NbV2As (Cmcm)

NbV2As was derived from NbV2P (Cmcm) by replacing P by As.

We optimised the atoms and lattice with plane-wave r2SCAN in VASP, keeping the symmetry. For comparison we relaxed it with PBEsol (GPAW) and the machine-learned potential PET-MAD-S 1.6.

Computing times, on virtual CPUs of a shared Intel Xeon server
Method | k-points | One run
r2SCAN (VASP) | 12×12×5 | not given
PBEsol (GPAW) | 12×12×5 | 2.9 min on 8 CPUs
MS1 (VASP) | 12×12×5 | not given
PET-MAD-S 1.6 | n/a | under 1 s on 1 CPU
PBEsol+DMFT (w2dynamics) | 10×10×4 | not given
One run is the wall time to compute the 8-atom cell from scratch, at fixed geometry with those k-points, plus any analysis of its bands, orbitals and charges, which differs between methods. DMFT's k-points and times are for primitive cells, which can have fewer atoms, and one run covers its bands and all the iterations of its loop.

The density of states is a broadened average over interpolated bands, and can be 20% or more from the value at the Fermi level itself.

The crystal is orthorhombic (Cmcm). Its primitive cell in extended XYZ format, in Å:
8
Lattice="3.8784 3.1759 0 -5.0128 -0.0024 0 0 0 7.5311" pbc="T T T"
As -2.824 0.78 1.883
As 1.689 2.393 5.648
V 0.688 2.036 0.395
V -1.823 1.138 7.136
V -1.823 1.138 4.161
V 0.688 2.036 3.371
Nb 3.554 3.06 1.883
Nb -4.688 0.114 5.648

At 0 K, PET-MAD-S 1.6 finds no imaginary vibration in a supercell of 64 atoms.

Property | Method and value
Formation energy (eV/atom) | r2SCAN gives −0.465, PBEsol gives −0.428, PET-MAD-S 1.6 gives −0.451
Volume per atom (Å³) | r2SCAN gives 14.98, PBEsol gives 14.70, PET-MAD-S 1.6 gives 14.96
Bulk modulus (GPa) | PET-MAD-S 1.6 gives 182
Density of states at E_F (states/eV per atom) | r2SCAN gives 0.61, PBEsol gives 0.72

It has no band gap in r2SCAN, and the states at the Fermi level are mainly V d. Dynamical mean-field theory (PBEsol+DMFT in w2dynamics; U = 3 eV and J = 0.48 eV on Nb d; U = 4.9 eV and J = 0.64 eV on V d; a static U of 2 eV on As p) describes the paramagnet at 600 K. Such results depend on U and J, and some true Mott insulators stay metals. The paramagnet is a Fermi liquid. It has a mass enhancement of 1.3 and no large unscreened d moment.